Fe2CoNi2 (R-3m)

The starting structure is that of Ni (Fm-3m), with 1/5 of the Ni replaced by Co and 2/5 of the Ni replaced by Fe in one ordered arrangement.

The geometry is from PBEsol (420 eV cutoff) under symmetry constraints. Single-point runs followed with r2SCAN. Values from the machine-learned potential MACE-MPA-0 follow a separate relaxation.

Computing times, on virtual CPUs of a shared Intel Xeon (Granite Rapids) server
Method | k-points | One run
PBEsol | 18×18×18 | 1.7 min on 8 CPUs
r2SCAN | 18×18×18 | 84 s on 8 CPUs
MACE-MPA-0 | n/a | under 1 s on 1 CPU
One run is the wall time to compute the 5-atom cell from scratch, at fixed geometry with those k-points, plus any analysis of its bands, orbitals and charges, which differs between methods.

The density of states is a broadened average over interpolated bands, and can be 20% or more from the value at the Fermi level itself. Bulk Fe2CoNi2 was computed with parallel spins. At its relaxed geometry under PBEsol, the lower of two antiparallel starts ends within 15 meV per magnetic atom, so the true order is left open.

Trigonal, R-3m (No. 166, hexagonal axes), with a = 2.474 Å, c = 30.288 Å
Fe 6c (0, 0, 0.4004)
Co 3a (0, 0, 0)
Ni 6c (0, 0, 0.2003)

Formation energy (eV/atom): PBEsol gives 0.030, MACE-MPA-0 gives 0.025
Spin moment per atom (μB): PBEsol gives 1.54, r2SCAN gives 1.74
Volume per atom (Å³): PBEsol gives 10.70, MACE-MPA-0 gives 11.54
Bulk modulus (GPa): MACE-MPA-0 gives 166
Density of states at E_F (states/eV per atom): PBEsol gives 1.22, r2SCAN gives 0.80

It has no band gap in PBEsol, and the states at the Fermi level are mainly Fe d, Ni d and Co d.

At 0 K, MACE-MPA-0 finds no imaginary vibration in a supercell of 80 atoms. In PBEsol it is unstable against its elements.